Relaxed structures from a DFT study of Mo on Ti's site in TiO2 (P42/mnm)

They can include metastable forms and reference structures, such as a clean host or a free molecule. Learned potentials proposed many of the starting structures, and made any amorphous part.

A periodic cell (MoO52Ti25, charge +2), relaxed in HSE06:
78
Lattice="9.1927 0 -2.9531 0 4.5963 -8.8593 4.5963 9.1927 0" pbc="T T T"
O 8.305 5.48 -10.417
Ti 6.815 6.961 -10.338
O 10.096 8.29 -10.339
O 8.31 10.079 -10.331
Ti 11.458 11.481 -10.307
O 10.091 12.895 -10.341
Ti 4.605 4.596 -8.866
O 1.375 5.969 -8.858
O 6.008 5.998 -8.865
O 10.593 5.991 -8.871
O 3.188 7.78 -8.862
O 7.799 7.781 -8.866
Ti 9.21 9.143 -8.852
Ti 4.589 9.223 -8.855
O 6.011 10.581 -8.861
O 10.606 10.594 -8.855
O 7.807 12.371 -8.861
O 12.397 12.391 -8.868
Ti 9.21 4.586 -8.777
O 5.487 12.9 -7.459
O 5.498 3.702 -7.376
O 3.703 5.491 -7.391
O 8.305 5.482 -7.392
Ti 2.341 6.916 -7.357
Ti 6.887 6.898 -7.384
Ti 11.488 6.892 -7.373
O 5.492 8.298 -7.383
O 10.093 8.291 -7.38
O 3.703 10.087 -7.382
O 8.31 10.078 -7.385
O 12.904 10.084 -7.37
Ti 6.972 11.439 -7.391
Ti 11.49 11.505 -7.373
O 3.185 3.193 -5.912
O 7.797 3.188 -5.895
Ti 4.591 4.611 -5.929
Ti 9.176 4.584 -5.869
O 6 6 -5.905
O 10.598 6.001 -5.9
O 3.194 7.787 -5.908
O 7.795 7.785 -5.907
Ti 4.612 9.21 -5.94
Ti 9.211 9.179 -5.888
O 5.996 10.598 -5.915
O 10.606 10.593 -5.9
Ti 2.31 2.269 -4.444
Ti 6.815 2.362 -4.422
O 0.892 3.701 -4.439
O 5.48 3.71 -4.427
O 10.091 3.698 -4.427
O 3.698 5.497 -4.433
O 8.301 5.489 -4.429
Ti 6.916 6.889 -4.435
Ti 11.462 6.882 -4.435
O 5.491 8.302 -4.422
O 10.088 8.298 -4.421
O 8.295 10.086 -4.436
O 8.303 0.882 -4.35
Mo 9.199 0.022 -2.951
O 5.984 1.418 -2.951
O 3.188 3.194 -2.958
O 7.781 3.206 -2.953
Ti 9.207 4.56 -2.951
Ti 4.579 4.662 -2.96
O 12.413 7.812 -2.952
Ti 4.604 9.183 -3.03
O 1.398 1.394 -2.942
O 5.993 6.006 -2.948
O 10.603 6.006 -2.949
O 3.2 7.795 -2.944
O 7.785 7.79 -2.948
Ti 9.187 9.19 -2.944
O 3.701 0.894 -1.47
Ti 2.345 2.322 -1.516
O 5.481 3.71 -1.481
O 3.697 5.495 -1.473
Ti 6.964 6.832 -1.474
O 5.483 8.303 -1.402

A periodic cell (MoO52Ti25, charge +1, atomic moments summing to 1 μB), relaxed in HSE06:
78
Lattice="9.1927 0 -2.9531 0 4.5963 -8.8593 4.5963 9.1927 0" pbc="T T T"
O 8.286 5.5 -10.302
Ti 6.873 6.92 -10.333
O 10.092 8.287 -10.334
O 8.307 10.084 -10.331
Ti 11.466 11.471 -10.293
O 10.093 12.899 -10.333
Mo 0.016 4.613 -8.858
Ti 4.606 4.61 -8.858
O 1.344 5.939 -8.85
O 10.597 6 -8.854
O 3.18 7.774 -8.856
O 7.789 7.793 -8.854
Ti 4.604 9.216 -8.851
Ti 9.186 9.158 -8.851
O 6.002 10.596 -8.856
O 10.598 10.598 -8.862
O 7.79 12.386 -8.857
O 12.385 12.39 -8.853
Ti 9.207 4.606 -8.83
O 5.995 6.006 -8.85
O 5.489 3.705 -7.377
O 3.692 5.491 -7.383
O 8.3 5.493 -7.362
Ti 6.882 6.893 -7.374
Ti 11.486 6.887 -7.364
O 5.489 8.302 -7.383
O 10.091 8.296 -7.379
O 3.701 10.097 -7.386
O 8.305 10.084 -7.381
O 12.894 10.091 -7.391
Ti 6.94 11.486 -7.39
Ti 11.499 11.504 -7.378
O 0.903 3.688 -7.349
Ti 2.345 6.934 -7.34
O 3.195 3.191 -5.901
O 7.787 3.196 -5.901
Ti 4.59 4.596 -5.908
Ti 9.163 4.58 -5.899
O 5.997 6.001 -5.902
O 10.598 6.003 -5.89
O 3.193 7.789 -5.907
O 7.794 7.791 -5.901
Ti 4.621 9.218 -5.907
Ti 9.203 9.198 -5.894
O 6.003 10.593 -5.902
O 10.593 10.601 -5.904
O 12.881 10.096 -4.454
Ti 2.285 2.283 -4.438
Ti 6.855 2.307 -4.42
O 0.897 3.701 -4.414
O 5.485 3.707 -4.423
O 10.09 3.692 -4.415
O 3.699 5.495 -4.424
O 8.302 5.488 -4.42
Ti 6.91 6.903 -4.439
Ti 11.467 6.874 -4.441
O 5.492 8.299 -4.44
O 10.096 8.302 -4.42
O 8.3 10.087 -4.426
Ti 4.619 4.64 -2.95
Ti 9.201 4.575 -2.956
O 6.002 5.997 -2.951
O 3.194 7.79 -2.952
O 7.795 7.786 -2.953
Ti 4.593 9.186 -2.976
O 1.406 1.403 -2.948
O 5.998 1.407 -2.946
O 3.194 3.194 -2.944
O 7.791 3.193 -2.948
O 10.61 6.016 -2.947
O 12.436 7.841 -2.95
Ti 9.189 9.186 -2.945
O 3.694 0.895 -1.468
Ti 2.345 2.339 -1.525
O 5.484 3.708 -1.473
O 3.701 5.502 -1.469
Ti 6.933 6.865 -1.478
O 5.499 8.285 -1.502

A periodic cell (MoO52Ti25, atomic moments summing to 1.9 μB), relaxed in HSE06:
78
Lattice="9.1927 0 -2.9531 0 4.5963 -8.8593 4.5963 9.1927 0" pbc="T T T"
O 8.293 5.499 -10.307
Ti 6.863 6.926 -10.337
O 10.091 8.293 -10.334
O 8.3 10.083 -10.334
Ti 11.462 11.476 -10.326
O 10.088 12.892 -10.335
Mo 0.002 4.596 -8.859
Ti 4.606 4.613 -8.855
Ti 9.22 4.588 -8.861
O 1.411 6.001 -8.856
O 5.998 6.002 -8.856
O 10.596 6.004 -8.857
O 3.199 7.791 -8.859
O 7.794 7.79 -8.861
Ti 9.195 9.171 -8.861
O 6 10.603 -8.86
O 10.594 10.592 -8.864
O 7.787 12.389 -8.858
O 12.378 12.393 -8.863
Ti 4.607 9.218 -8.835
O 5.489 3.705 -7.388
O 3.703 5.491 -7.381
O 8.301 5.496 -7.369
Ti 2.319 6.916 -7.374
Ti 6.909 6.885 -7.375
O 5.498 8.302 -7.39
O 10.092 8.297 -7.382
O 3.707 10.092 -7.386
O 8.301 10.077 -7.385
O 12.895 10.094 -7.399
Ti 6.924 11.501 -7.375
Ti 11.507 11.505 -7.394
O 0.936 3.659 -7.289
O 3.216 3.181 -5.892
O 7.778 3.21 -5.923
Ti 4.595 4.582 -5.905
Ti 9.174 4.591 -5.913
O 6.002 5.999 -5.907
O 10.593 6 -5.906
O 3.201 7.788 -5.905
O 7.792 7.789 -5.904
Ti 4.621 9.196 -5.899
Ti 9.199 9.206 -5.907
O 6.016 10.578 -5.889
O 10.577 10.607 -5.919
O 12.858 10.129 -4.522
Ti 2.288 2.282 -4.417
Ti 6.87 2.288 -4.438
O 0.898 3.694 -4.412
O 5.493 3.711 -4.427
O 10.087 3.697 -4.425
O 3.701 5.492 -4.43
O 8.295 5.487 -4.421
Ti 2.3 6.894 -4.429
Ti 6.886 6.902 -4.437
Ti 11.475 6.873 -4.438
O 5.493 8.293 -4.443
O 10.091 8.298 -4.431
O 8.304 10.084 -4.423
O 6.007 1.399 -2.954
O 7.794 3.185 -2.952
Ti 4.598 4.617 -2.951
Ti 9.187 4.571 -2.976
O 6 5.998 -2.951
O 10.594 5.997 -2.953
O 3.198 7.784 -2.954
O 7.796 7.786 -2.955
O 12.382 7.788 -2.956
Ti 4.574 9.2 -2.951
Ti 9.188 9.175 -2.957
O 1.415 1.395 -2.949
O 3.199 3.196 -2.948
O 3.705 0.897 -1.477
Ti 2.332 2.312 -1.486
O 5.494 3.706 -1.477
O 3.702 5.496 -1.478
Ti 6.929 6.863 -1.475
O 5.501 8.289 -1.505

A periodic cell (MoO52Ti25, charge -1, atomic moments summing to 2.8 μB), relaxed in HSE06:
78
Lattice="9.1927 0 -2.9531 0 4.5963 -8.8593 4.5963 9.1927 0" pbc="T T T"
Ti 6.892 6.893 -10.332
O 10.089 8.291 -10.332
O 8.301 10.075 -10.338
Ti 11.47 11.47 -10.346
O 10.085 12.893 -10.329
O 8.258 5.53 -10.243
Mo 0.002 4.596 -8.859
Ti 4.609 4.609 -8.853
Ti 9.198 4.599 -8.877
O 1.447 6.036 -8.858
O 10.605 6.002 -8.859
O 3.213 7.806 -8.856
Ti 9.194 9.183 -8.871
O 6.001 10.608 -8.857
O 10.588 10.59 -8.855
O 7.785 12.39 -8.858
O 12.378 12.382 -8.867
O 5.979 6.013 -8.845
O 7.781 7.803 -8.847
Ti 4.616 9.207 -8.844
O 5.49 3.706 -7.389
O 3.701 5.489 -7.377
O 8.295 5.497 -7.367
Ti 2.313 6.903 -7.384
Ti 6.909 6.894 -7.376
O 5.498 8.307 -7.385
O 10.09 8.293 -7.38
O 3.706 10.091 -7.382
O 8.302 10.077 -7.381
O 12.895 10.095 -7.401
Ti 6.913 11.501 -7.374
Ti 11.511 11.496 -7.395
O 0.937 3.661 -7.29
O 3.216 3.182 -5.89
O 7.777 3.207 -5.925
Ti 4.593 4.582 -5.9
Ti 9.189 4.592 -5.92
O 6.001 6.001 -5.908
O 10.592 5.994 -5.915
O 3.203 7.796 -5.897
O 7.793 7.787 -5.904
Ti 4.606 9.196 -5.892
Ti 9.201 9.207 -5.913
O 6.017 10.582 -5.886
O 10.577 10.606 -5.921
O 12.856 10.127 -4.521
Ti 2.284 2.291 -4.415
Ti 6.881 2.287 -4.438
O 0.898 3.693 -4.41
O 5.492 3.712 -4.431
O 10.088 3.697 -4.429
O 3.704 5.495 -4.431
O 8.295 5.482 -4.427
Ti 2.3 6.894 -4.431
Ti 6.885 6.894 -4.436
Ti 11.481 6.885 -4.426
O 5.498 8.291 -4.444
O 10.092 8.299 -4.434
O 8.304 10.082 -4.423
O 6.009 1.399 -2.953
O 3.206 3.199 -2.957
O 7.792 3.18 -2.954
Ti 9.178 4.581 -2.968
O 6.013 5.985 -2.964
O 10.58 5.981 -2.955
O 3.188 7.785 -2.953
O 7.815 7.775 -2.966
O 12.347 7.753 -2.953
Ti 9.185 9.179 -2.958
O 1.415 1.405 -2.945
Ti 4.6 4.605 -2.94
Ti 4.595 9.189 -2.935
O 5.535 8.258 -1.568
O 3.709 0.895 -1.482
Ti 2.324 2.317 -1.467
O 5.492 3.713 -1.473
O 3.704 5.497 -1.479
Ti 6.901 6.895 -1.479

A periodic cell (MoO52Ti25, charge +2), relaxed in DD-RSH-CAM:
78
Lattice="9.1927 0 -2.9531 0 4.5963 -8.8593 4.5963 9.1927 0" pbc="T T T"
Mo 9.2 4.617 -11.81
O 8.308 5.475 -10.423
Ti 6.81 6.966 -10.34
O 10.102 8.292 -10.347
O 8.323 10.077 -10.325
Ti 11.463 11.479 -10.309
O 10.089 12.895 -10.349
Ti 4.614 4.593 -8.868
O 1.363 5.98 -8.863
O 6.025 5.992 -8.864
O 10.604 5.984 -8.871
O 3.199 7.763 -8.86
O 7.8 7.779 -8.877
Ti 9.22 9.14 -8.854
Ti 4.594 9.219 -8.856
O 6.021 10.579 -8.864
O 7.819 12.359 -8.862
O 12.396 12.393 -8.874
Ti 9.211 4.586 -8.783
O 10.628 10.584 -8.85
O 5.496 12.906 -7.463
O 5.504 3.699 -7.373
O 3.709 5.483 -7.399
O 8.316 5.482 -7.386
Ti 2.342 6.911 -7.36
Ti 6.895 6.9 -7.385
Ti 11.489 6.892 -7.374
O 5.5 8.298 -7.381
O 10.089 8.285 -7.377
O 3.705 10.077 -7.394
O 8.318 10.071 -7.387
O 12.914 10.088 -7.362
Ti 6.98 11.434 -7.395
Ti 11.495 11.506 -7.37
O 3.185 3.188 -5.91
O 7.789 3.193 -5.881
Ti 4.593 4.61 -5.931
Ti 9.176 4.587 -5.866
O 6.006 5.999 -5.917
O 10.602 6.002 -5.897
O 3.19 7.786 -5.912
O 7.787 7.788 -5.896
Ti 4.613 9.207 -5.943
Ti 9.208 9.18 -5.886
O 6.004 10.593 -5.928
O 10.606 10.599 -5.902
Ti 2.305 2.269 -4.447
Ti 6.807 2.365 -4.419
O 0.88 3.696 -4.447
O 5.473 3.718 -4.425
O 10.089 3.708 -4.416
O 3.702 5.503 -4.435
O 8.293 5.49 -4.431
Ti 6.907 6.887 -4.434
Ti 11.462 6.886 -4.434
O 5.478 8.302 -4.426
O 10.082 8.306 -4.415
O 8.289 10.089 -4.439
O 8.296 0.875 -4.342
O 3.166 3.203 -2.963
Ti 4.571 4.664 -2.958
O 10.594 6.023 -2.951
O 7.768 7.796 -2.95
Ti 4.601 9.185 -3.024
O 1.398 1.394 -2.937
O 5.973 1.43 -2.95
O 7.774 3.206 -2.95
Ti 9.203 4.565 -2.95
O 5.992 6.008 -2.936
O 3.189 7.802 -2.943
O 12.425 7.801 -2.949
Ti 9.178 9.192 -2.943
O 3.704 0.894 -1.463
Ti 2.34 2.323 -1.514
O 5.469 3.712 -1.488
O 3.691 5.494 -1.466
Ti 6.97 6.828 -1.473
O 5.482 8.308 -1.394

A periodic cell (MoO52Ti25, charge +1, atomic moments summing to 1 μB), relaxed in DD-RSH-CAM:
78
Lattice="9.1927 0 -2.9531 0 4.5963 -8.8593 4.5963 9.1927 0" pbc="T T T"
O 8.293 5.492 -10.299
Ti 6.875 6.918 -10.333
O 10.098 8.289 -10.342
O 8.314 10.083 -10.324
Ti 11.47 11.469 -10.297
O 10.088 12.899 -10.342
Mo 0.015 4.613 -8.858
Ti 4.615 4.606 -8.859
O 1.334 5.95 -8.855
O 10.613 5.989 -8.851
O 3.19 7.757 -8.852
O 7.796 7.787 -8.863
Ti 4.608 9.212 -8.854
Ti 9.196 9.156 -8.853
O 6.005 10.6 -8.859
O 10.619 10.589 -8.857
O 7.801 12.373 -8.858
O 12.388 12.386 -8.862
Ti 9.212 4.6 -8.829
O 6.008 6.002 -8.848
O 0.909 3.692 -7.356
O 5.495 3.702 -7.373
O 3.7 5.483 -7.39
O 8.311 5.493 -7.361
Ti 6.891 6.895 -7.374
Ti 11.488 6.888 -7.365
O 5.499 8.303 -7.381
O 10.087 8.291 -7.377
O 3.704 10.087 -7.398
O 8.313 10.08 -7.383
O 12.905 10.097 -7.388
Ti 6.943 11.483 -7.392
Ti 11.504 11.505 -7.377
Ti 2.344 6.926 -7.343
O 3.189 3.191 -5.899
O 7.781 3.201 -5.89
Ti 4.591 4.595 -5.91
Ti 9.162 4.584 -5.893
O 6.004 5.999 -5.913
O 10.601 6.005 -5.889
O 3.189 7.787 -5.912
O 7.786 7.793 -5.89
Ti 4.622 9.214 -5.913
Ti 9.201 9.199 -5.892
O 6.009 10.589 -5.911
O 10.6 10.601 -5.907
Ti 2.282 2.283 -4.438
Ti 6.85 2.31 -4.417
O 0.886 3.695 -4.415
O 5.478 3.712 -4.422
O 10.088 3.703 -4.404
O 3.705 5.501 -4.423
O 8.292 5.488 -4.422
Ti 6.901 6.9 -4.437
Ti 11.465 6.879 -4.44
O 5.479 8.298 -4.443
O 10.088 8.311 -4.413
O 8.295 10.092 -4.43
O 12.874 10.092 -4.449
Ti 9.195 4.58 -2.952
O 10.599 6.031 -2.95
O 3.18 7.8 -2.952
O 7.78 7.791 -2.956
Ti 4.588 9.191 -2.976
O 1.404 1.406 -2.941
O 5.989 1.418 -2.943
O 3.173 3.202 -2.948
O 7.788 3.19 -2.947
Ti 4.609 4.642 -2.948
O 5.997 6.003 -2.938
O 12.443 7.83 -2.948
Ti 9.18 9.19 -2.944
O 3.697 0.895 -1.46
Ti 2.339 2.339 -1.521
O 5.477 3.709 -1.478
O 3.694 5.499 -1.463
Ti 6.932 6.868 -1.476
O 5.492 8.295 -1.503

A periodic cell (MoO52Ti25, atomic moments summing to 1.9 μB), relaxed in DD-RSH-CAM:
78
Lattice="9.1927 0 -2.9531 0 4.5963 -8.8593 4.5963 9.1927 0" pbc="T T T"
O 8.3 5.491 -10.297
Ti 6.869 6.918 -10.339
O 10.094 8.294 -10.341
O 8.305 10.083 -10.327
Ti 11.467 11.473 -10.33
O 10.085 12.892 -10.343
Mo 0.003 4.596 -8.859
Ti 4.615 4.608 -8.856
Ti 9.225 4.582 -8.856
O 1.407 6.017 -8.861
O 6.011 5.997 -8.853
O 10.613 5.992 -8.855
O 3.213 7.775 -8.855
O 7.798 7.784 -8.87
Ti 9.202 9.169 -8.863
O 6.002 10.606 -8.86
O 10.613 10.582 -8.861
O 7.795 12.378 -8.856
O 12.381 12.385 -8.87
Ti 4.614 9.211 -8.841
O 5.493 3.7 -7.385
O 3.709 5.483 -7.391
O 8.313 5.497 -7.363
Ti 2.32 6.911 -7.376
Ti 6.916 6.887 -7.376
O 5.509 8.303 -7.388
O 10.085 8.291 -7.381
O 3.709 10.08 -7.4
O 8.31 10.074 -7.384
O 12.904 10.099 -7.401
Ti 6.923 11.499 -7.374
Ti 11.509 11.503 -7.394
O 0.943 3.66 -7.281
O 3.204 3.186 -5.891
O 7.771 3.215 -5.92
Ti 4.595 4.582 -5.908
Ti 9.173 4.594 -5.905
O 6.007 5.998 -5.918
O 10.597 6 -5.903
O 3.195 7.79 -5.909
O 7.785 7.79 -5.893
Ti 4.621 9.194 -5.907
Ti 9.197 9.207 -5.903
O 6.022 10.574 -5.891
O 10.587 10.602 -5.92
O 12.85 10.128 -4.529
Ti 2.285 2.285 -4.417
Ti 6.871 2.289 -4.439
O 0.888 3.69 -4.41
O 5.483 3.714 -4.428
O 10.084 3.709 -4.412
O 3.708 5.498 -4.429
O 8.283 5.486 -4.423
Ti 2.3 6.894 -4.429
Ti 6.879 6.9 -4.436
Ti 11.474 6.877 -4.436
O 5.479 8.291 -4.449
O 10.085 8.306 -4.421
O 8.3 10.088 -4.426
O 5.999 1.411 -2.954
O 3.182 3.206 -2.95
O 7.793 3.18 -2.953
Ti 9.181 4.578 -2.971
O 10.58 6.013 -2.957
O 3.181 7.795 -2.955
O 7.784 7.79 -2.959
O 12.388 7.77 -2.951
Ti 4.569 9.206 -2.956
Ti 9.18 9.179 -2.956
O 1.411 1.404 -2.941
Ti 4.592 4.619 -2.95
O 5.996 6.004 -2.94
O 3.709 0.896 -1.469
Ti 2.328 2.315 -1.482
O 5.49 3.706 -1.484
O 3.7 5.494 -1.471
Ti 6.925 6.87 -1.474
O 5.495 8.298 -1.514

A periodic cell (MoO52Ti25, charge -1, atomic moments summing to 2.8 μB), relaxed in DD-RSH-CAM:
78
Lattice="9.1927 0 -2.9531 0 4.5963 -8.8593 4.5963 9.1927 0" pbc="T T T"
Ti 6.896 6.887 -10.334
O 10.094 8.295 -10.336
O 8.309 10.071 -10.328
Ti 11.475 11.47 -10.344
O 10.08 12.894 -10.335
O 8.252 5.529 -10.223
Mo 0.002 4.596 -8.859
Ti 4.614 4.606 -8.855
Ti 9.2 4.595 -8.877
O 10.618 5.996 -8.856
O 1.457 6.053 -8.865
O 3.228 7.794 -8.852
O 7.785 7.798 -8.855
Ti 4.619 9.203 -8.85
Ti 9.198 9.181 -8.865
O 5.999 10.613 -8.858
O 7.796 12.379 -8.858
O 12.377 12.376 -8.871
O 5.978 6.019 -8.84
O 10.602 10.576 -8.849
O 5.492 3.701 -7.386
O 3.708 5.482 -7.383
O 8.305 5.5 -7.364
Ti 2.313 6.899 -7.384
Ti 6.913 6.897 -7.375
O 5.508 8.311 -7.381
O 10.085 8.286 -7.377
O 3.707 10.078 -7.393
O 8.305 10.076 -7.381
O 12.905 10.1 -7.4
Ti 6.907 11.503 -7.374
Ti 11.513 11.493 -7.397
O 0.945 3.659 -7.274
O 3.209 3.187 -5.89
O 7.767 3.212 -5.922
Ti 4.595 4.58 -5.9
Ti 9.187 4.594 -5.916
O 6.006 5.999 -5.918
O 10.593 5.991 -5.91
O 3.198 7.798 -5.902
O 7.786 7.79 -5.893
Ti 4.606 9.193 -5.896
Ti 9.198 9.208 -5.912
O 6.025 10.576 -5.889
O 10.584 10.602 -5.922
O 12.847 10.129 -4.537
Ti 2.281 2.294 -4.415
Ti 6.887 2.285 -4.437
O 0.888 3.689 -4.411
O 5.488 3.713 -4.431
O 10.088 3.711 -4.419
O 3.709 5.504 -4.433
O 8.284 5.477 -4.43
Ti 2.3 6.894 -4.429
Ti 6.881 6.89 -4.436
Ti 11.481 6.89 -4.429
O 5.487 8.289 -4.447
O 10.086 8.307 -4.428
O 8.301 10.087 -4.424
O 5.998 1.409 -2.952
O 3.193 3.211 -2.962
O 7.797 3.174 -2.954
Ti 9.175 4.586 -2.962
O 6.009 5.991 -2.956
O 10.566 5.996 -2.959
O 3.175 7.793 -2.955
O 7.817 7.768 -2.973
Ti 9.181 9.181 -2.957
O 1.416 1.413 -2.941
Ti 4.595 4.607 -2.947
O 12.339 7.733 -2.948
Ti 4.593 9.193 -2.934
O 5.542 8.259 -1.588
O 3.714 0.894 -1.477
Ti 2.32 2.317 -1.466
O 5.486 3.717 -1.483
O 3.7 5.492 -1.477
Ti 6.899 6.901 -1.478
